Relaxed structures: Zr2Ti3N5

Films of Zr2Ti3N5 with (100) faces were cut to different thicknesses. Each has the bulk's composition, and bare surfaces. Indices refer to the conventional cell of the ordered crystal (C2/m). On the cubic axes of the simpler crystal in which Ti and Zr aren't told apart, (100) is of the type {211}. The in-plane lattice was held at the bulk's, and all atoms relaxed.

Zr2Ti3N5 (C2/m), relaxed in PBE (Quantum ESPRESSO):
{"group": "C2/m", "cell": {"a": 10.328, "b": 3.106, "c": 7.632, "beta": 119.46}, "sites": [["N", "2a", 0, 0, 0], ["N", "4i", 0.091, 0.5, 0.3965], ["N", "4i", 0.1948, 0, 0.8056], ["Ti", "2c", 0, 0, 0.5], ["Ti", "4i", 0.1018, 0.5, 0.8964], ["Zr", "4i", 0.1997, 0, 0.2948]]}

The (100) surface of Zr2Ti3N5 (C2/m), 4.5 Å film, relaxed in PBE (Quantum ESPRESSO):
10
Lattice="7.6319 0 0 0 3.106 0 0 0 16.5912" pbc="T T F"
N 0.049 1.553 6.728
Zr 3.814 1.553 6.692
Ti 1.014 0 7.245
N 5.06 0 7.491
N 2.54 1.553 8.296
Ti 6.356 1.553 8.296
N 0.019 0 9.101
Ti 4.065 0 9.346
Zr 1.266 1.553 9.9
N 5.031 1.553 9.864

The (100) surface of Zr2Ti3N5 (C2/m), 9.0 Å film, relaxed in PBE (Quantum ESPRESSO):
20
Lattice="7.6319 0 0 0 3.106 0 0 0 21.0875" pbc="T T F"
Zr 3.826 1.553 6.654
N 0.054 1.553 6.775
Ti 1.011 0 7.342
N 5.069 0 7.456
Ti 6.322 1.553 8.224
N 2.568 1.553 8.259
N 7.594 0 9.138
Ti 3.814 0 9.278
N 5.034 1.553 10.042
Zr 1.327 1.553 10.061
N 2.585 0 11.046
Zr 6.292 0 11.026
Ti 3.805 1.553 11.81
N 0.026 1.553 11.95
N 5.051 0 12.828
Ti 1.297 0 12.864
N 2.55 1.553 13.631
Ti 6.608 1.553 13.746
N 7.566 0 14.312
Zr 3.794 0 14.434

The (100) surface of Zr2Ti3N5 (C2/m), 13.5 Å film, relaxed in PBE (Quantum ESPRESSO):
30
Lattice="7.6319 0 0 0 3.106 0 0 0 25.5838" pbc="T T F"
Zr 3.806 1.553 6.656
N 0.044 1.553 6.773
Ti 0.993 0 7.357
N 5.058 0 7.463
Ti 6.301 1.553 8.212
N 2.562 1.553 8.263
N 7.587 0 9.131
Ti 3.805 0 9.293
Zr 1.327 1.553 10.074
N 5.026 1.553 10.055
Zr 6.312 0 11.008
N 2.582 0 11.066
Ti 3.773 1.553 11.858
N 0.016 1.553 11.958
Ti 1.264 0 12.792
N 5.08 0 12.792
N 2.511 1.553 13.626
Ti 6.386 1.553 13.726
N 7.577 0 14.518
Zr 3.847 0 14.576
Zr 1.2 1.553 15.51
N 5.133 1.553 15.528
Ti 6.355 0 16.29
N 2.572 0 16.453
N 7.597 1.553 17.321
Ti 3.858 1.553 17.372
N 5.101 0 18.121
Ti 1.535 0 18.227
N 2.483 1.553 18.81
Zr 6.354 1.553 18.927

The (100) surface of Zr2Ti3N5 (C2/m), 18.0 Å film, relaxed in PBE (Quantum ESPRESSO):
40
Lattice="7.6319 0 0 0 3.106 0 0 0 30.0801" pbc="T T F"
Zr 3.805 1.553 6.656
N 0.039 1.553 6.774
Ti 0.984 0 7.36
N 5.057 0 7.462
Ti 6.294 1.553 8.217
N 2.557 1.553 8.262
N 7.582 0 9.133
Ti 3.802 0 9.283
Zr 1.325 1.553 10.073
N 5.017 1.553 10.061
Zr 6.313 0 11.012
N 2.582 0 11.065
Ti 3.763 1.553 11.867
N 0.009 1.553 11.964
Ti 1.249 0 12.786
N 5.08 0 12.794
N 2.512 1.553 13.613
Ti 6.369 1.553 13.74
N 7.566 0 14.537
Zr 3.846 0 14.585
Zr 1.221 1.553 15.495
N 5.133 1.553 15.543
Ti 6.329 0 16.34
N 2.555 0 16.467
Ti 3.818 1.553 17.294
N 7.619 1.553 17.286
N 5.058 0 18.116
Ti 1.304 0 18.213
N 2.485 1.553 19.015
Zr 6.386 1.553 19.068
N 0.05 0 20.019
Zr 3.741 0 20.007
Ti 1.265 1.553 20.798
N 5.117 1.553 20.947
N 2.51 0 21.818
Ti 6.405 0 21.863
N 0.01 1.553 22.618
Ti 4.083 1.553 22.72
N 5.028 0 23.307
Zr 1.262 0 23.424
